Relaxed structures: La3Mg4Y

In La3Mg4Y, every Y atom was replaced by Sc, Tb or Lu. Each began in the structure of La3Mg4Y, and the atoms and the lattice relaxed within its symmetry.

La3Mg4Y (P4/mmm), relaxed in HSEsol (doubtful: differences from other cells or methods may come from unequal k-meshes, smearings or other settings):
{"group": "P4/mmm", "cell": {"a": 3.898, "c": 15.66}, "sites": [["La", "1a", 0, 0, 0], ["La", "2g", 0, 0, 0.2561], ["Mg", "2h", 0.5, 0.5, 0.1273], ["Mg", "2h", 0.5, 0.5, 0.3852], ["Y", "1b", 0, 0, 0.5]]}

La3Mg4Y (P4/mmm), relaxed in HSE06 (doubtful: differences from other cells or methods may come from unequal k-meshes, smearings or other settings):
{"group": "P4/mmm", "cell": {"a": 3.933, "c": 15.845}, "sites": [["La", "1a", 0, 0, 0], ["La", "2g", 0, 0, 0.2563], ["Mg", "2h", 0.5, 0.5, 0.1273], ["Mg", "2h", 0.5, 0.5, 0.3855], ["Y", "1b", 0, 0, 0.5]]}

La3Mg4Sc (P4/mmm), relaxed in HSEsol (doubtful: differences from other cells or methods may come from unequal k-meshes, smearings or other settings):
{"group": "P4/mmm", "cell": {"a": 3.828, "c": 15.625}, "sites": [["La", "1a", 0, 0, 0], ["La", "2g", 0, 0, 0.2618], ["Mg", "2h", 0.5, 0.5, 0.1294], ["Mg", "2h", 0.5, 0.5, 0.396], ["Sc", "1b", 0, 0, 0.5]]}

La3Mg4Sc (P4/mmm), relaxed in HSE06 (doubtful: differences from other cells or methods may come from unequal k-meshes, smearings or other settings):
{"group": "P4/mmm", "cell": {"a": 3.865, "c": 15.778}, "sites": [["La", "1a", 0, 0, 0], ["La", "2g", 0, 0, 0.2621], ["Mg", "2h", 0.5, 0.5, 0.1296], ["Mg", "2h", 0.5, 0.5, 0.3963], ["Sc", "1b", 0, 0, 0.5]]}

La3Mg4Tb (P4/mmm), spin-polarized, relaxed in HSEsol (doubtful: differences from other cells or methods may come from unequal k-meshes, smearings or other settings):
{"group": "P4/mmm", "cell": {"a": 3.911, "c": 15.626}, "sites": [["La", "1a", 0, 0, 0], ["La", "2g", 0, 0, 0.2571], ["Mg", "2h", 0.5, 0.5, 0.128], ["Mg", "2h", 0.5, 0.5, 0.3839], ["Tb", "1b", 0, 0, 0.5]]}

La3Mg4Lu (P4/mmm), relaxed in HSEsol (doubtful: differences from other cells or methods may come from unequal k-meshes, smearings or other settings):
{"group": "P4/mmm", "cell": {"a": 3.874, "c": 15.642}, "sites": [["La", "1a", 0, 0, 0], ["La", "2g", 0, 0, 0.2577], ["Lu", "1b", 0, 0, 0.5], ["Mg", "2h", 0.5, 0.5, 0.1278], ["Mg", "2h", 0.5, 0.5, 0.3883]]}
